Au6InSb (Pmm2)

Au6InSb was modelled from Au3In (Pmmn) by replacing 50% of the In by Sb in an ordered pattern.

Method
r2SCAN: meta-GGA DFT (our DFT code), gave the structure
PBEsol: plane-wave DFT (our DFT code), relaxed for itself
PET-MAD-S 1.6: machine-learned potential, relaxed for itself

Computing times, on virtual CPUs of a shared Intel Xeon server
Method | k-points | One run
r2SCAN (our DFT code) | 8×6×7 | 5 min on 1 CPU
r2SCAN (VASP) | 8×6×7 | not given
PBEsol (our DFT code) | 8×6×7 | 2.9 min on 1 CPU
MS0 (VASP) | 8×6×7 | not given
r2SCAN+SOC (our DFT code) | 8×6×7 | 6.9 min on 2 CPUs
HSE06 (our DFT code) | 7×5×6 | 3 min on 6 CPUs
HISS+SOC (our DFT code) | 7×5×6 | 8.3 min on 16 CPUs
PET-MAD-S 1.6 | n/a | under 1 s on 1 CPU
One run is the wall time to compute the 8-atom cell from scratch, at fixed geometry with those k-points, plus any analysis of its bands, orbitals and charges, which differs between methods.

The density of states is a broadened average over interpolated bands, and can be 20% or more from the value at the Fermi level itself. A review of the runs doubts the density of states, as the k-mesh, or the interpolation on it, may be too coarse.

Structure
The crystal is orthorhombic (Pmm2). Its primitive cell in POSCAR format:
Au6InSb
1.0
4.9504 0 0
0 5.9801 0
0 0 5.1119
Sb In Au
1 1 6
Direct
0.5 0 0.1799
0 0.5 0.8345
0.5 0.5 0.1521
0 0 0.8326
0.5 0.2576 0.6605
0 0.253 0.34
0.5 0.7424 0.6605
0 0.747 0.34

Stability
At 0 K, PET-MAD-S 1.6 finds a vibration that is very soft or unstable.

Properties
Property | r2SCAN | PBEsol | PET-MAD-S 1.6
Formation energy (eV/atom) | −0.018 | −0.052 | −0.006
Volume per atom (Å³) | 18.92 | 18.36 | 19.25
Density of states at E_F (states/eV per atom) | 0.29 | 0.31 | n/a

It has no band gap in r2SCAN. It has none in HSE06 or HISS+SOC either.